Relaxed structures: Ca2N2F

Biaxial strain was applied to Ca2N2F in the (001) plane. Positive strain is tensile. Indices refer to the conventional cell of the ordered crystal (C2/c). The atoms and the rest of the lattice relaxed, so that the only stress is the imposed one.

Ca2N2F (C2/c), -2% biaxial strain in the (001) plane, relaxed in r2SCAN:
{"group": "C2/c", "cell": {"a": 12.233, "b": 3.987, "c": 6.184, "beta": 107.94}, "sites": [["Ca", "8f", 0.1385, 0.1713, 0.6188], ["F", "4e", 0, 0.0877, 0.25], ["N", "8f", 0.2175, 0.3743, 0.0163]]}

Ca2N2F (C2/c), -2% biaxial strain in the (001) plane, relaxed in PBEsol:
{"group": "C2/c", "cell": {"a": 12.229, "b": 3.945, "c": 6.145, "beta": 107.91}, "sites": [["Ca", "8f", 0.1388, 0.1699, 0.1176], ["F", "4e", 0, 0.0844, 0.75], ["N", "8f", 0.2179, 0.3756, 0.5163]]}

Ca2N2F (C2/c), -2% biaxial strain in the (001) plane, relaxed in HSE06:
{"group": "C2/c", "cell": {"a": 12.357, "b": 3.986, "c": 6.154, "beta": 107.94}, "sites": [["Ca", "8f", 0.139, 0.175, 0.1217], ["F", "4e", 0, 0.086, 0.75], ["N", "8f", 0.2175, 0.3716, 0.5167]]}

Ca2N2F (C2/c), -1% biaxial strain in the (001) plane, relaxed in r2SCAN:
{"group": "C2/c", "cell": {"a": 12.358, "b": 4.028, "c": 6.157, "beta": 108.2}, "sites": [["Ca", "8f", 0.1392, 0.1723, 0.6164], ["F", "4e", 0, 0.0769, 0.25], ["N", "8f", 0.2181, 0.374, 0.0162]]}

Ca2N2F (C2/c), -1% biaxial strain in the (001) plane, relaxed in PBEsol:
{"group": "C2/c", "cell": {"a": 12.354, "b": 3.985, "c": 6.116, "beta": 108.16}, "sites": [["Ca", "8f", 0.1394, 0.1711, 0.1152], ["F", "4e", 0, 0.0734, 0.75], ["N", "8f", 0.2185, 0.3753, 0.5162]]}

Ca2N2F (C2/c), -1% biaxial strain in the (001) plane, relaxed in HSE06:
{"group": "C2/c", "cell": {"a": 12.483, "b": 4.027, "c": 6.126, "beta": 108.21}, "sites": [["Ca", "8f", 0.1396, 0.1761, 0.6193], ["F", "4e", 0, 0.0765, 0.25], ["N", "8f", 0.218, 0.3713, 0.0165]]}

Ca2N2F (C2/c), +1% biaxial strain in the (001) plane, relaxed in r2SCAN:
{"group": "C2/c", "cell": {"a": 12.608, "b": 4.11, "c": 6.105, "beta": 108.78}, "sites": [["Ca", "8f", 0.1402, 0.1752, 0.1122], ["F", "4e", 0, 0.059, 0.75], ["N", "8f", 0.2193, 0.3734, 0.5161]]}

Ca2N2F (C2/c), +1% biaxial strain in the (001) plane, relaxed in PBEsol:
{"group": "C2/c", "cell": {"a": 12.603, "b": 4.066, "c": 6.064, "beta": 108.77}, "sites": [["Ca", "8f", 0.1405, 0.1742, 0.1106], ["F", "4e", 0, 0.0549, 0.75], ["N", "8f", 0.2196, 0.3745, 0.516]]}

Ca2N2F (C2/c), +1% biaxial strain in the (001) plane, relaxed in HSE06:
{"group": "C2/c", "cell": {"a": 12.735, "b": 4.108, "c": 6.078, "beta": 108.93}, "sites": [["Ca", "8f", 0.1407, 0.1795, 0.115], ["F", "4e", 0, 0.0606, 0.75], ["N", "8f", 0.2192, 0.3707, 0.5162]]}

Ca2N2F (C2/c), +2% biaxial strain in the (001) plane, relaxed in r2SCAN:
{"group": "C2/c", "cell": {"a": 12.733, "b": 4.15, "c": 6.08, "beta": 109.1}, "sites": [["Ca", "8f", 0.1407, 0.177, 0.1101], ["F", "4e", 0, 0.0519, 0.75], ["N", "8f", 0.2199, 0.3731, 0.5159]]}

Ca2N2F (C2/c), +2% biaxial strain in the (001) plane, relaxed in PBEsol:
{"group": "C2/c", "cell": {"a": 12.728, "b": 4.106, "c": 6.039, "beta": 109.12}, "sites": [["Ca", "8f", 0.1409, 0.1762, 0.1084], ["F", "4e", 0, 0.0476, 0.75], ["N", "8f", 0.2202, 0.3742, 0.5159]]}

Ca2N2F (C2/c), +2% biaxial strain in the (001) plane, relaxed in HSE06:
{"group": "C2/c", "cell": {"a": 12.861, "b": 4.149, "c": 6.059, "beta": 109.35}, "sites": [["Ca", "8f", 0.1412, 0.1814, 0.6127], ["F", "4e", 0, 0.0541, 0.25], ["N", "8f", 0.2197, 0.3703, 0.016]]}

Ca2N2F (C2/c), +2% biaxial strain in the (001) plane, other dimensions held, relaxed in r2SCAN:
{"group": "C2/c", "cell": {"a": 12.733, "b": 4.15, "c": 6.142, "beta": 108.81}, "sites": [["Ca", "8f", 0.141, 0.176, 0.6115], ["F", "4e", 0, 0.0519, 0.25], ["N", "8f", 0.22, 0.3734, 0.0163]]}

Ca2N2F (C2/c), +2% biaxial strain in the (001) plane, other dimensions held, relaxed in PBEsol:
{"group": "C2/c", "cell": {"a": 12.728, "b": 4.106, "c": 6.101, "beta": 108.79}, "sites": [["Ca", "8f", 0.1413, 0.1751, 0.6099], ["F", "4e", 0, 0.0479, 0.25], ["N", "8f", 0.2203, 0.3744, 0.0163]]}

Ca2N2F (C2/c), +2% biaxial strain in the (001) plane, other dimensions held, relaxed in HSE06:
{"group": "C2/c", "cell": {"a": 12.861, "b": 4.149, "c": 6.116, "beta": 108.93}, "sites": [["Ca", "8f", 0.1415, 0.1807, 0.1149], ["F", "4e", 0, 0.0538, 0.75], ["N", "8f", 0.2199, 0.3706, 0.5165]]}
